Relaxed structures: Sr2TiRuO6

A uniaxial stress strained Sr2TiRuO6 along [100]. Positive strain is tensile. Indices refer to the conventional cell of the ordered crystal (P4/mmm). On the cubic axes of the simpler crystal in which Ti and Ru aren't told apart, [100] is of the type <110>. The atoms and the rest of the lattice relaxed, so that the only stress is the imposed one.

Sr2TiRuO6 (P4/mmm), -3% uniaxial strain along [100], relaxed in PBE (VASP):
{"group": "Pmmm", "cell": {"a": 3.917, "b": 5.445, "c": 5.67}, "sites": [["O", "1b", 0.5, 0, 0], ["O", "1h", 0.5, 0.5, 0.5], ["O", "4u", 0, 0.2485, 0.2468], ["Ru", "1g", 0, 0.5, 0.5], ["Sr", "1d", 0.5, 0, 0.5], ["Sr", "1f", 0.5, 0.5, 0], ["Ti", "1a", 0, 0, 0]]}

Sr2TiRuO6 (P4/mmm), -1.5% uniaxial strain along [100], relaxed in PBE (VASP):
{"group": "Pmmm", "cell": {"a": 3.902, "b": 5.529, "c": 5.641}, "sites": [["O", "1b", 0.5, 0, 0], ["O", "1h", 0.5, 0.5, 0.5], ["O", "4u", 0, 0.248, 0.2472], ["Ru", "1g", 0, 0.5, 0.5], ["Sr", "1d", 0.5, 0, 0.5], ["Sr", "1f", 0.5, 0.5, 0], ["Ti", "1a", 0, 0, 0]]}

Sr2TiRuO6 (P4/mmm), +1.5% uniaxial strain along [100], relaxed in PBE (VASP):
{"group": "Pmmm", "cell": {"a": 3.878, "b": 5.586, "c": 5.698}, "sites": [["O", "1b", 0.5, 0, 0], ["O", "1h", 0.5, 0.5, 0.5], ["O", "4u", 0, 0.2481, 0.2472], ["Ru", "1g", 0, 0.5, 0.5], ["Sr", "1d", 0.5, 0, 0.5], ["Sr", "1f", 0.5, 0.5, 0], ["Ti", "1a", 0, 0, 0]]}

Sr2TiRuO6 (P4/mmm), +3% uniaxial strain along [100], relaxed in PBE (VASP):
{"group": "Pmmm", "cell": {"a": 3.869, "b": 5.559, "c": 5.782}, "sites": [["O", "1b", 0.5, 0, 0], ["O", "1h", 0.5, 0.5, 0.5], ["O", "4u", 0, 0.2485, 0.2468], ["Ru", "1g", 0, 0.5, 0.5], ["Sr", "1d", 0.5, 0, 0.5], ["Sr", "1f", 0.5, 0.5, 0], ["Ti", "1a", 0, 0, 0]]}

Sr2TiRuO6 (P4/mmm), +3% uniaxial strain along [100], other dimensions held, relaxed in PBE (VASP):
{"group": "Pmmm", "cell": {"a": 3.889, "b": 5.613, "c": 5.782}, "sites": [["O", "1b", 0.5, 0, 0], ["O", "1h", 0.5, 0.5, 0.5], ["O", "4u", 0, 0.2483, 0.247], ["Ru", "1g", 0, 0.5, 0.5], ["Sr", "1d", 0.5, 0, 0.5], ["Sr", "1f", 0.5, 0.5, 0], ["Ti", "1a", 0, 0, 0]]}
